Crystal record: Sr4BaO5 (I4/mmm)

This crystal was built from Sr4CaS5 (I4/mmm) by replacing Ca by Ba, then replacing S by O.

How was it computed?
Structure relaxed by r2SCAN in our DFT code. Also run on that structure: the hybrid HSE06 (our DFT code). Relaxed separately: PBEsol (our DFT code).

Computing times, on virtual CPUs of a shared AMD EPYC server
Method | k-points | One run
r2SCAN (our DFT code) | 7×7×7 | 57 s on 1 CPU
PBEsol (our DFT code) | 7×7×7 | 27 s on 1 CPU
rSCAN (VASP) | 7×7×7 | not given
HSE06 (our DFT code) | 4×4×4 | 28 s on 2 CPUs
One run is the wall time to compute the 10-atom cell from scratch, at fixed geometry with those k-points, plus any analysis of its bands, orbitals and charges, which differs between methods.

A static permittivity above about 25 can be sensitive to the pseudopotential for Ba. Programs then differ by 10 to 40%, and two that agree can share an error.

Where are the atoms?
The crystal is tetragonal (I4/mmm). Its primitive cell in extended XYZ format, in Å:
10
Lattice="0 -3.7131 0 -3.7131 0 0 1.8565 -1.8565 -13.114" pbc="T T T"
O -1.857 -1.857 0
O -1.857 -1.857 -10.356
O 0 -3.713 -2.758
O -1.857 -1.857 -5.263
O 0 -3.713 -7.851
Ba 0 0 0
Sr -1.857 -1.857 -7.833
Sr 0 -3.713 -5.281
Sr -1.857 -1.857 -2.721
Sr 0 -3.713 -10.393

Ba has 6 O at 2.63 to 2.76 Å; Sr has 6 O at 2.52 to 2.72 Å.

What does the calculation predict?
Band gap (eV): r2SCAN gives 2.68, HSE06 gives 3.65, PBEsol gives 2.06
Formation energy (eV/atom): r2SCAN gives −2.910, PBEsol gives −2.745
Volume per atom (Å³): r2SCAN gives 18.08, PBEsol gives 17.66
Mean static permittivity: r2SCAN gives 26.5, PBEsol gives 39.7
Bulk modulus (GPa): PBEsol gives 88
Harmonic-mean hole mass (m_e): r2SCAN gives 0.87, PBEsol gives 0.83

In r2SCAN the gap is nearly direct; the valence edge is mainly O p; the conduction edge is mainly Sr d and Ba d.

What is known of its stability?
At 0 K, r2SCAN finds no imaginary vibration at the zone centre.